Relaxed structures: Fe2Se3

In Fe2Se3, the spins of the Fe atoms were started parallel, alternating in sign from one plane of Fe to the next, or absent. The atoms, the lattice and the sizes of the moments relaxed in each state.

Fe2Se3 (R-3), spins ferromagnetic, relaxed in PBEsol (VASP):
{"group": "R-3", "cell": {"a": 6.066, "c": 15.116}, "sites": [["Fe", "3a", 0, 0, 0], ["Fe", "3b", 0, 0, 0.5], ["Fe", "6c", 0, 0, 0.1676], ["Se", "18f", 0.0028, 0.3425, 0.0839]]}

Fe2Se3 (started in R-3), spins alternating (10-10) planes, relaxed in PBEsol (VASP):
{"group": "P-1", "cell": {"a": 6.066, "b": 6.067, "c": 6.116, "alpha": 90.27, "beta": 119.66, "gamma": 119.72}, "sites": [["Fe", "1a", 0, 0, 0], ["Fe", "1g", 0, 0.5, 0.5], ["Fe", "2i", 0.3379, 0.167, 0.5062], ["Se", "2i", 0.1662, 0.424, 0.2516], ["Se", "2i", 0.17, 0.2573, 0.747], ["Se", "2i", 0.4883, 0.912, 0.7485]]}

Fe2Se3 (R-3), no spin, relaxed in PBEsol (VASP):
{"group": "R-3", "cell": {"a": 6.054, "c": 14.97}, "sites": [["Fe", "3a", 0, 0, 0], ["Fe", "3b", 0, 0, 0.5], ["Fe", "6c", 0, 0, 0.1707], ["Se", "18f", 0.0002, 0.6702, 0.4182]]}
